Trigonal YAlInN3 from first principles

This crystal was modelled from YScInN3 (P3m1; itself made from ScN by substitution) by replacing Sc by Al.

Method
The geometry is from PBEsol (our DFT code, 420 eV cutoff) under symmetry constraints. Single-point runs followed with G0W0@PBE (ABINIT). Values from the machine-learned potential MACE-MPA-0 follow a separate relaxation.

Computing times, on virtual CPUs of a shared Intel Xeon (Granite Rapids) server
Method | k-points | One run
PBEsol (our DFT code) | 8×8×3 | 13 s on 1 CPU
r2SCAN+rVV10 (our DFT code) | 8×8×3 | 12 s on 1 CPU
HSE06 (VASP) | 5×5×2 | not given
G0W0@PBE (ABINIT) | 4×4×2 | not given
MACE-MPA-0 | n/a | under 1 s on 1 CPU
One run is the wall time to compute the 6-atom cell from scratch, at fixed geometry with those k-points, plus any analysis of its bands, orbitals and charges, which differs between methods.

The G0W0@PBE k-mesh misses a band edge, which was reached by a step of 0.16 eV along the PBEsol bands.

Properties
Band gap (eV): PBEsol gives 1.52, G0W0@PBE gives 2.31
Formation energy (eV/atom): PBEsol gives −0.838, MACE-MPA-0 gives −0.743
Volume per atom (Å³): PBEsol gives 11.74, MACE-MPA-0 gives 12.09
Mean static permittivity: PBEsol gives 40.1
Bulk modulus (GPa): PBEsol gives 191, MACE-MPA-0 gives 166
Harmonic-mean electron mass (m_e): PBEsol gives 0.431

In PBEsol the gap is indirect; the valence edge is mainly N p; the conduction edge is mainly Y d.

Stability
At 0 K, PBEsol finds no imaginary vibration at the zone centre.

Structure
The crystal is trigonal (P3m1). Its primitive cell in JSON:
{"lattice_angstrom": [[3.2325, 0.0, 0.0], [-1.6162, 2.7994, 0.0], [0.0, 0.0, 7.7831]], "species": ["N", "N", "N", "Al", "Y", "In"], "fractional": [[0.3333, 0.6667, 0.8073], [0.0, 0.0, 0.5249], [0.6667, 0.3333, 0.1625], [0.6667, 0.3333, 0.6701], [0.3333, 0.6667, 0.3441], [0.0, 0.0, 0.9911]]}

Y has 6 N at 2.34 Å; Al has 6 N at 2.15 to 2.18 Å; In has 6 N at 2.29 to 2.35 Å.